Relaxed structures from a DFT study of interstitial P in Y2O3 (Ia-3)

They can include metastable forms and reference structures, such as a clean host or a free molecule. Learned potentials proposed many of the starting structures, and made any amorphous part.

A periodic cell (O48PY32, charge -1), relaxed in DD-RSH-CAM:
81
Lattice="0 0 -10.6087 0 10.6087 0 10.6087 0 0" pbc="T T T"
Y 8.008 7.567 -10.604
Y 2.674 8.305 -10.587
Y 5.338 0.041 -10.54
O 3.844 1.384 -9.563
O 6.79 3.885 -9.613
O 1.487 6.654 -9.608
O 9.159 9.193 -9.561
O 1.046 3.752 -9.297
O 6.379 6.759 -9.269
O 9.577 1.427 -9.239
O 3.924 4.198 -9.189
O 9.268 6.304 -9.185
O 4.312 9.102 -9.228
O 6.719 1.054 -9.088
O 1.395 9.529 -9.138
Y 5.305 2.611 -8.319
Y 10.595 7.927 -8.34
Y 2.282 5.239 -8.026
Y 7.68 5.248 -8.037
Y 3.01 10.606 -7.98
Y 8.291 10.546 -7.94
Y 0.015 2.592 -7.641
Y 5.301 7.88 -7.605
O 3.917 6.225 -7.01
O 1.376 1.011 -6.809
O 6.41 3.732 -6.762
O 9.257 4.189 -6.826
O 0.975 6.708 -6.768
O 4.255 1.444 -6.678
O 9.537 9.069 -6.694
O 6.656 9.488 -6.728
O 6.919 6.561 -6.509
O 3.729 9.197 -6.513
O 9.116 1.337 -6.391
O 1.489 3.868 -6.387
Y 5.356 5.152 -5.516
Y 2.495 7.68 -5.473
Y 2.659 2.258 -5.327
Y 7.972 2.93 -5.33
Y 0.001 5.244 -5.335
Y 7.889 8.221 -5.265
Y 10.567 10.578 -5.311
Y 5.199 10.391 -5.17
O 1.346 9.191 -4.352
O 6.78 1.357 -4.267
O 3.843 3.908 -4.308
O 9.141 6.63 -4.265
P 4.71 7.216 -4.27
O 1.067 1.425 -3.944
O 9.574 3.76 -3.95
O 6.706 4.207 -3.905
O 1.417 6.332 -3.886
O 3.918 1.057 -3.814
O 4.001 8.654 -3.829
O 6.536 9.208 -3.784
O 9.248 9.536 -3.816
Y 5.328 2.628 -3.044
Y 10.606 7.924 -3.039
Y 7.671 0.038 -2.658
Y 3.036 5.287 -2.701
Y 8.279 5.281 -2.684
Y 2.387 10.454 -2.726
Y 0.049 2.601 -2.337
Y 5.392 8.136 -2.033
O 9.289 1.05 -1.478
O 1.425 4.231 -1.549
O 6.389 1.511 -1.377
O 4.273 3.822 -1.434
O 6.749 6.347 -1.43
O 9.585 6.748 -1.416
O 1.079 9.069 -1.416
O 3.925 9.683 -1.29
O 1.526 1.331 -1.087
O 9.149 3.897 -1.081
O 3.847 6.712 -1.077
O 6.886 9.296 -0.931
Y 2.681 2.958 -0.058
Y 0.033 5.274 -0.071
Y 7.997 2.289 -0.009
Y 5.326 5.283 -0.022
Y 0.037 10.586 -0.027

A periodic cell (O48PY32, charge -2, net moment 1 μB), relaxed in DD-RSH-CAM:
81
Lattice="0 0 -10.6087 0 10.6087 0 10.6087 0 0" pbc="T T T"
Y 5.374 5.291 -10.585
Y 0.078 5.35 -10.597
Y 8.065 7.644 -10.582
Y 0.096 0.116 -10.463
Y 2.764 3.009 -10.547
O 4.028 1.387 -9.632
O 6.867 3.921 -9.551
O 1.566 6.706 -9.559
O 9.25 9.278 -9.552
O 6.801 0.938 -9.329
O 9.449 1.72 -9.252
O 4.44 9.022 -9.334
O 1.107 3.891 -9.238
O 6.452 6.781 -9.24
O 1.617 9.483 -9.206
O 3.972 4.306 -9.126
O 9.321 6.407 -9.096
Y 5.559 2.536 -8.198
Y 0.072 8.072 -8.231
Y 3.424 10.518 -8.075
Y 2.368 5.326 -7.955
Y 7.646 5.354 -7.954
Y 8.291 0.176 -7.805
Y 10.524 2.841 -7.692
P 0.981 0.395 -7.592
Y 5.406 7.911 -7.6
O 9.215 4.347 -6.764
O 3.956 6.367 -6.768
O 6.775 9.409 -6.827
O 4.123 1.518 -6.721
O 6.833 1.47 -6.749
O 6.311 4.038 -6.73
O 1.117 6.81 -6.663
O 9.495 9.026 -6.555
O 1.501 3.889 -6.37
O 4.011 9.213 -6.37
O 6.829 6.68 -6.317
O 9.409 1.498 -6.17
Y 5.57 0.168 -5.454
Y 7.877 2.912 -5.426
Y 2.722 2.335 -5.273
Y 0.046 5.301 -5.269
Y 5.34 5.332 -5.294
Y 2.731 7.67 -5.315
Y 7.968 8.249 -5.26
Y 10.56 10.533 -5.165
O 3.837 3.93 -4.259
O 9.197 6.667 -4.216
O 1.553 9.22 -4.199
O 6.907 1.416 -4.08
O 1.132 1.468 -3.938
O 9.662 3.84 -3.891
O 4.303 6.821 -3.913
O 6.422 9.18 -3.925
O 4.003 1.095 -3.848
O 6.716 4.266 -3.826
O 1.456 6.357 -3.804
O 9.278 9.498 -3.722
Y 5.362 2.649 -2.992
Y 0.085 7.946 -2.949
Y 8.37 5.278 -2.668
Y 2.381 0.018 -2.646
Y 3.067 5.309 -2.642
Y 7.694 10.607 -2.62
Y 0.075 2.675 -2.297
Y 5.397 7.959 -2.333
O 3.992 9.53 -1.554
O 9.331 1.066 -1.465
O 1.466 4.281 -1.468
O 6.769 6.35 -1.482
O 6.389 1.48 -1.422
O 4.331 3.825 -1.373
O 9.632 6.801 -1.364
O 1.112 9.164 -1.361
O 9.209 3.954 -1.063
O 3.909 6.667 -1.071
O 6.886 9.196 -1.079
O 1.584 1.416 -1.032
Y 7.975 2.337 -0.062
Y 2.739 8.276 -0.059
Y 5.423 10.599 -0.09

A periodic cell (O48PY32, charge -3), relaxed in DD-RSH-CAM:
81
Lattice="0 0 -10.6087 0 10.6087 0 10.6087 0 0" pbc="T T T"
Y 0.076 5.344 -10.585
Y 5.38 5.273 -10.595
Y 8.08 7.648 -10.577
Y 2.753 3.002 -10.524
Y 0.16 0.105 -10.408
O 4.035 1.371 -9.658
O 6.881 3.907 -9.555
O 1.58 6.666 -9.574
O 9.269 9.284 -9.541
O 4.453 8.979 -9.373
O 6.806 0.919 -9.336
O 1.617 9.392 -9.301
O 9.475 1.674 -9.226
O 1.09 3.892 -9.226
O 6.46 6.769 -9.248
O 3.974 4.301 -9.124
O 9.326 6.414 -9.091
Y 5.548 2.52 -8.208
Y 0.116 8.103 -8.242
Y 3.387 10.482 -8.12
Y 7.644 5.352 -7.952
Y 2.362 5.325 -7.949
Y 8.29 0.186 -7.787
Y 10.503 2.848 -7.655
Y 5.406 7.904 -7.611
P 1.189 0.674 -7.311
O 6.812 1.475 -6.763
O 3.955 6.368 -6.775
O 6.779 9.405 -6.838
O 4.166 1.493 -6.747
O 6.288 4.044 -6.743
O 9.185 4.375 -6.72
O 1.119 6.834 -6.665
O 9.517 9.079 -6.579
O 4.019 9.195 -6.394
O 1.496 3.96 -6.345
O 6.83 6.683 -6.319
O 9.3 1.506 -6.122
Y 5.55 0.169 -5.477
Y 2.672 2.279 -5.354
Y 7.837 2.925 -5.422
Y 0.043 5.313 -5.26
Y 5.321 5.33 -5.298
Y 2.722 7.691 -5.323
Y 7.984 8.265 -5.278
Y 10.546 0 -5.165
O 3.834 3.924 -4.271
O 9.182 6.676 -4.215
O 1.548 9.224 -4.196
O 6.875 1.413 -4.083
O 3.986 1.078 -3.875
O 1.122 1.486 -3.882
O 9.665 3.854 -3.869
O 4.296 6.824 -3.924
O 6.426 9.167 -3.937
O 6.699 4.272 -3.814
O 1.453 6.366 -3.798
O 9.259 9.493 -3.722
Y 5.331 2.637 -3.005
Y 0.079 7.963 -2.958
Y 2.375 0.019 -2.655
Y 3.06 5.287 -2.66
Y 8.371 5.276 -2.662
Y 7.692 0 -2.629
Y 0.075 2.671 -2.278
Y 5.405 7.947 -2.345
O 4.004 9.519 -1.579
O 9.332 1.058 -1.458
O 1.465 4.278 -1.456
O 6.778 6.346 -1.475
O 6.39 1.479 -1.423
O 4.321 3.804 -1.37
O 9.634 6.8 -1.362
O 1.113 9.166 -1.396
O 3.932 6.63 -1.1
O 6.897 9.19 -1.088
O 1.592 1.414 -1.011
O 9.2 3.949 -1.046
Y 7.994 2.304 -0.052
Y 2.735 8.246 -0.098
Y 5.424 10.584 -0.101

A periodic cell (O48PY32, net moment 1 μB), relaxed in HSE06:
81
Lattice="0 0 -10.6087 0 10.6087 0 10.6087 0 0" pbc="T T T"
Y 5.295 0.066 -10.575
Y 5.293 5.262 -10.579
Y 7.985 7.603 -10.575
Y 2.608 8.328 -10.578
O 3.823 1.425 -9.584
O 6.765 3.899 -9.587
O 1.481 6.694 -9.552
O 9.111 9.236 -9.548
O 6.322 6.801 -9.274
O 4.269 9.131 -9.274
O 9.55 1.494 -9.231
O 1.039 3.826 -9.233
O 6.68 1.064 -9.098
O 3.909 4.259 -9.102
O 9.25 6.353 -9.141
O 1.341 9.577 -9.141
Y 5.294 2.661 -8.287
Y 10.599 7.965 -8.302
Y 2.931 0.057 -8.015
Y 7.659 5.265 -8.016
Y 8.286 0.007 -7.943
Y 2.302 5.313 -7.947
Y 10.599 2.66 -7.619
Y 5.293 7.965 -7.624
O 1.348 1.076 -6.799
O 9.24 4.243 -6.799
O 3.936 6.357 -6.792
O 6.652 9.571 -6.784
O 4.225 1.518 -6.689
O 6.366 3.8 -6.691
O 1.024 6.805 -6.69
O 9.561 9.122 -6.687
O 6.958 6.631 -6.551
O 3.628 9.296 -6.552
O 9.107 1.379 -6.351
O 1.481 3.94 -6.352
Y 5.395 5.311 -5.352
Y 2.597 7.686 -5.359
Y 5.192 0.002 -5.343
Y 10.593 0.014 -5.301
Y 2.631 2.329 -5.306
Y 7.957 2.99 -5.307
Y 10.602 5.305 -5.301
Y 7.98 8.244 -5.35
P 5.282 7.955 -4.461
O 6.76 1.394 -4.279
O 3.828 3.925 -4.279
O 9.121 6.683 -4.258
O 1.466 9.246 -4.261
O 1.033 1.501 -3.92
O 9.554 3.818 -3.92
O 4.117 6.686 -3.925
O 6.465 9.237 -3.898
O 3.899 1.056 -3.821
O 6.688 4.265 -3.824
O 1.354 6.354 -3.82
O 9.232 9.575 -3.819
Y 5.294 2.661 -3.023
Y 10.598 7.965 -3.004
Y 2.303 0 -2.653
Y 7.63 0.06 -2.654
Y 2.96 5.263 -2.656
Y 8.285 5.322 -2.654
Y 10.599 2.661 -2.307
Y 5.304 7.975 -1.929
O 9.227 1.067 -1.493
O 1.364 4.255 -1.495
O 6.357 1.517 -1.385
O 4.232 3.809 -1.387
O 6.694 6.324 -1.419
O 9.563 6.803 -1.382
O 1.027 9.127 -1.383
O 3.898 9.613 -1.418
O 1.478 1.383 -1.039
O 9.112 3.938 -1.039
O 3.777 6.67 -0.998
O 6.818 9.268 -0.985
Y 10.584 0.008 -0.01
Y 7.954 2.317 0
Y 2.636 3.005 -0.002
Y 0.006 5.313 -0.011

A periodic cell (O48PY32, net moment 1 μB), relaxed in DD-RSH-CAM:
81
Lattice="0 0 -10.6087 0 10.6087 0 10.6087 0 0" pbc="T T T"
Y 5.297 0.064 -10.569
Y 5.293 5.26 -10.573
Y 7.987 7.602 -10.573
Y 2.605 8.328 -10.576
O 3.827 1.429 -9.582
O 6.761 3.894 -9.584
O 1.474 6.697 -9.547
O 9.118 9.233 -9.546
O 6.328 6.793 -9.274
O 4.262 9.138 -9.273
O 9.549 1.489 -9.228
O 1.04 3.832 -9.229
O 6.683 1.068 -9.103
O 3.906 4.255 -9.107
O 9.245 6.352 -9.149
O 1.346 9.577 -9.149
Y 5.294 2.661 -8.289
Y 10.599 7.966 -8.309
Y 2.937 0.053 -8.011
Y 7.652 5.269 -8.013
Y 8.287 0.005 -7.944
Y 2.301 5.314 -7.946
Y 10.599 2.659 -7.609
Y 5.294 7.964 -7.628
O 1.353 1.079 -6.794
O 9.235 4.24 -6.795
O 3.934 6.363 -6.79
O 6.653 9.566 -6.783
O 4.222 1.514 -6.692
O 6.368 3.803 -6.695
O 1.025 6.799 -6.695
O 9.561 9.129 -6.692
O 6.951 6.635 -6.553
O 3.636 9.293 -6.554
O 9.111 1.381 -6.354
O 1.477 3.939 -6.354
Y 5.393 5.308 -5.359
Y 2.598 7.68 -5.362
Y 7.981 8.251 -5.355
Y 5.195 0.005 -5.35
Y 10.593 0.015 -5.301
Y 2.632 2.327 -5.309
Y 7.957 2.993 -5.308
Y 10.601 5.306 -5.302
P 5.283 7.955 -4.436
O 6.759 1.393 -4.272
O 3.829 3.926 -4.272
O 9.126 6.687 -4.256
O 1.46 9.242 -4.259
O 1.037 1.497 -3.917
O 9.552 3.824 -3.917
O 4.127 6.689 -3.931
O 6.455 9.234 -3.907
O 3.895 1.057 -3.828
O 6.692 4.265 -3.831
O 1.36 6.358 -3.827
O 9.227 9.571 -3.825
Y 5.295 2.661 -3.033
Y 10.599 7.965 -3.006
Y 2.296 0.002 -2.652
Y 7.628 0.057 -2.654
Y 2.962 5.266 -2.655
Y 8.292 5.318 -2.651
Y 10.598 2.661 -2.306
Y 5.302 7.974 -1.895
O 9.222 1.069 -1.491
O 1.369 4.253 -1.493
O 6.357 1.509 -1.392
O 4.232 3.816 -1.394
O 6.701 6.323 -1.407
O 9.559 6.796 -1.387
O 1.031 9.134 -1.387
O 3.89 9.613 -1.405
O 1.47 1.39 -1.038
O 9.121 3.932 -1.037
O 3.783 6.67 -0.997
O 6.813 9.266 -0.987
Y 10.58 0.006 -0.013
Y 7.951 2.309 -0.002
Y 2.638 3.013 -0.002
Y 0.01 5.317 -0.015

A periodic cell (O48PY32, charge +2, atomic moments summing to 0.6 μB), relaxed in r2SCAN:
81
Lattice="0 0 -10.6087 0 10.6087 0 10.6087 0 0" pbc="T T T"
Y 7.988 2.325 -10.594
Y 10.561 5.347 -10.591
Y 2.659 8.311 -10.568
Y 10.456 10.464 -10.525
P 2.652 0.764 -10.304
O 4.001 1.606 -10.241
O 6.814 3.937 -9.562
O 1.502 6.654 -9.562
O 9.035 9.203 -9.509
O 9.575 1.453 -9.215
O 1.021 3.871 -9.216
O 6.35 6.837 -9.221
O 4.245 9.222 -9.156
O 6.675 1.051 -9.092
O 3.963 4.314 -9.083
O 9.2 6.321 -9.118
O 1.259 9.409 -8.971
Y 5.347 2.684 -8.295
Y 10.541 7.877 -8.208
Y 8.292 0.007 -7.886
Y 2.299 5.33 -7.897
Y 7.619 5.299 -7.939
Y 2.832 10.398 -7.699
Y 0.016 2.643 -7.61
Y 5.327 7.95 -7.582
O 4.184 1.428 -6.831
O 9.237 4.261 -6.789
O 3.933 6.349 -6.781
O 6.689 9.551 -6.784
O 1.336 1.026 -6.694
O 6.338 3.778 -6.694
O 1.043 6.771 -6.646
O 9.555 9.123 -6.63
O 9.117 1.391 -6.322
O 1.492 3.91 -6.33
O 6.809 6.669 -6.339
O 3.843 9.181 -6.234
Y 5.357 0.021 -5.318
Y 2.663 2.314 -5.296
Y 7.963 3.005 -5.301
Y 0.003 5.287 -5.28
Y 5.319 5.29 -5.306
Y 2.658 7.564 -5.276
Y 7.962 8.278 -5.277
Y 10.564 0.016 -5.241
O 6.814 1.396 -4.265
O 3.832 3.92 -4.271
O 1.506 9.218 -4.28
O 9.133 6.67 -4.242
O 3.962 1.046 -3.852
O 9.577 3.783 -3.906
O 4.293 6.793 -3.928
O 6.367 9.149 -3.932
O 1.099 1.472 -3.817
O 6.696 4.262 -3.812
O 1.385 6.353 -3.802
O 9.248 9.543 -3.778
Y 5.329 2.656 -2.969
Y 0.01 7.949 -2.978
Y 2.395 10.518 -2.761
Y 7.661 0.022 -2.682
Y 8.3 5.307 -2.656
Y 3.041 5.357 -2.702
Y 10.59 2.699 -2.327
Y 5.343 7.953 -2.343
O 9.336 1.035 -1.469
O 1.359 4.319 -1.538
O 6.708 6.358 -1.498
O 4.016 9.561 -1.512
O 6.435 1.471 -1.376
O 4.32 3.948 -1.421
O 9.576 6.819 -1.367
O 1.081 9.183 -1.359
O 6.898 9.207 -1.094
O 9.12 3.932 -1.046
O 3.821 6.715 -1.024
O 1.785 1.414 -0.892
Y 2.674 3.475 -0.026
Y 5.373 5.367 -0.006
Y 7.966 7.584 0.001
Y 5.521 10.484 -0.013

A periodic cell (O48PY32, charge -2, atomic moments summing to 0.7 μB), relaxed in r2SCAN:
81
Lattice="0 0 -10.6087 0 10.6087 0 10.6087 0 0" pbc="T T T"
Y 2.656 2.987 -10.554
Y 10.583 5.299 -10.578
Y 5.322 0.09 -10.496
Y 7.957 2.341 -10.513
Y 8.004 7.607 -10.506
Y 0.008 10.588 -10.534
Y 2.767 8.202 -10.359
Y 5.133 5.454 -10.342
O 1.272 6.729 -9.609
O 3.818 1.415 -9.535
O 6.733 3.934 -9.506
O 9.12 9.245 -9.459
O 9.565 1.491 -9.15
O 1.029 3.82 -9.204
O 9.24 6.31 -9.075
O 3.833 6.748 -9.075
O 6.506 6.84 -9.135
O 4.379 9.33 -9.115
O 6.712 1.078 -9.019
O 3.882 4.079 -8.995
O 1.377 9.56 -9.038
Y 10.562 7.952 -8.262
Y 5.302 2.623 -8.212
Y 2.382 5.422 -8.029
Y 2.963 0.066 -7.94
Y 7.673 5.257 -7.948
Y 8.255 10.581 -7.847
Y 0.022 2.664 -7.556
Y 5.134 7.812 -7.617
O 1.349 1.06 -6.711
O 9.251 4.219 -6.724
O 0.943 6.759 -6.691
O 6.62 9.544 -6.671
O 4.244 1.478 -6.575
O 6.418 3.715 -6.637
O 9.512 9.081 -6.586
O 3.808 6.171 -6.493
O 3.584 9.258 -6.453
O 6.894 6.554 -6.409
O 9.108 1.354 -6.281
O 1.482 3.907 -6.266
Y 2.457 7.699 -5.391
Y 5.383 5.162 -5.348
Y 10.607 5.266 -5.254
Y 2.63 2.31 -5.228
Y 7.967 2.938 -5.227
Y 7.849 8.218 -5.229
Y 5.177 10.462 -5.2
Y 10.57 10.593 -5.233
P 4.892 7.573 -4.327
O 6.752 1.353 -4.204
O 3.829 3.944 -4.179
O 9.1 6.659 -4.187
O 1.425 9.243 -4.19
O 9.555 3.792 -3.853
O 1.021 1.473 -3.847
O 1.409 6.369 -3.797
O 3.89 1.034 -3.707
O 6.688 4.2 -3.743
O 6.433 9.195 -3.688
O 9.216 9.563 -3.733
Y 5.284 2.645 -2.913
Y 10.59 7.955 -2.921
Y 7.645 0.058 -2.568
Y 2.969 5.285 -2.593
Y 8.231 5.318 -2.576
Y 2.305 10.546 -2.542
Y 10.607 2.641 -2.248
Y 5.392 8.072 -1.903
O 1.371 4.262 -1.479
O 9.254 1.066 -1.402
O 6.384 1.563 -1.308
O 4.226 3.851 -1.294
O 6.688 6.356 -1.302
O 9.544 6.777 -1.343
O 1.011 9.106 -1.307
O 3.921 9.638 -1.287
O 3.777 6.727 -1.185
O 1.49 1.366 -0.973
O 9.086 3.921 -1.004
O 6.904 9.338 -0.864
